Sr3CoO4F (I4/mcm)

The starting structure is that of Sr3GaO4F (I4/mcm), with Ga replaced by Co.

Method
VASP relaxed the atoms and the lattice in PBE+U, with PBE PAW potentials (O, F, Co, Sr_sv), a 520 eV cutoff, Gaussian smearing of 0.05 eV, U = 3.32 eV on Co d and 5×5×5 k-points along the computed cell's own vectors. r2SCAN was run once at that geometry, with no U, from the same starting spins. The spins are collinear and spin–orbit coupling is left out, so no moment has an orbital part. An atom's moment is the part within a sphere round it, so the atoms' moments needn't add up to the cell's. In a test, such moments on V to Ni lay typically 0.2 to 0.4 μB from measured ordered moments. In a test, a search of spin orders like the one below ended with antiparallel spins for three in four known antiferromagnets, and with parallel ones for seven in eight ferromagnets.

Computing times, on virtual CPUs of a shared Intel Xeon server
Method | k-points | Work | Runs | Total CPU time
PBE+U (VASP) | 5×5×5 | 1 cell of 18 atoms, relaxed | 33 | 53 h
r2SCAN (VASP) | 5×5×5 | 1 cell of 18 atoms, fixed geometry | 1 | 96 min
A total includes any relaxation, mostly from another method's geometry, and further runs for band edges, spin states, other properties or references, whose cells and meshes can differ.

The PBE+U formation energy is against the pure elements, each relaxed by the same method but with no U on Co. It includes the fitted corrections of Wang et al. (2021) that the Materials Project uses: −0.687 eV for each O, −0.462 eV for each F and −1.638 eV for each Co. In a test on known compounds, such values lay typically 0.05 eV per atom from measured enthalpies, and over 0.18 in one case of ten. It doesn't show whether the crystal is stable against other compounds.

Structure
The crystal is tetragonal (I4/mcm). Its 18-atom cell in extended XYZ format, in Å:
18
Lattice="-3.4164 3.4164 5.7484 3.4164 -3.4164 5.7484 3.4164 3.4164 -5.7484" pbc="T T T"
O 2.419 -0.997 7.392
O 2.419 -0.997 4.105
O 0.997 4.414 -1.644
O 2.419 0.997 -1.644
O 0.997 2.419 4.105
O 0.997 2.419 7.392
O 2.419 0.997 1.644
O 0.997 4.414 1.644
F 0 0 5.748
F 0 0 0
Co 0 3.416 2.874
Co 3.416 0 2.874
Sr -1.135 2.281 5.748
Sr 1.135 2.281 0
Sr 2.281 1.135 5.748
Sr 4.552 1.135 0
Sr 0 0 2.874
Sr 0 0 8.623

Spin moments in μB, in the same order of atoms:
PBE+U: 0.19 −0.19 −0.19 0.19 0.19 −0.19 −0.19 0.19 0.00 0.00 2.95 −2.95 0.00 0.00 0.00 0.00 0.00 0.00
r2SCAN: 0.22 −0.22 −0.22 0.22 0.22 −0.22 −0.22 0.22 0.00 0.00 2.90 −2.90 0.00 0.00 0.00 0.00 0.00 0.00

Results
Net spin moment of the 18-atom cell: PBE+U gives 0.00 μB, r2SCAN gives 0.00 μB
Formation energy: PBE+U gives −2.822 eV/atom
Volume: PBE+U gives 14.91 Å³ per atom

In PBE+U the state given has antiparallel spins that cancel, and a gap at the computed k-points. Its spins started with sizes of 4 μB on Co. The crystal was first relaxed from a start with parallel spins, and one other pattern of signs was then tried at that geometry. That lay 211 meV per atom of Co below the first state, so it was relaxed in its turn and is the one given. The first had parallel spins, with a net moment of 8.00 μB for this cell. An order that wasn't tried may lie lower. The same was done from low starting moments on Co, which ended 44 meV per atom higher, with up to 1.8 μB on Co. The relaxation kept the symmetry of the atoms and their starting spins. Any distortions of under 0.02 Å were then averaged out.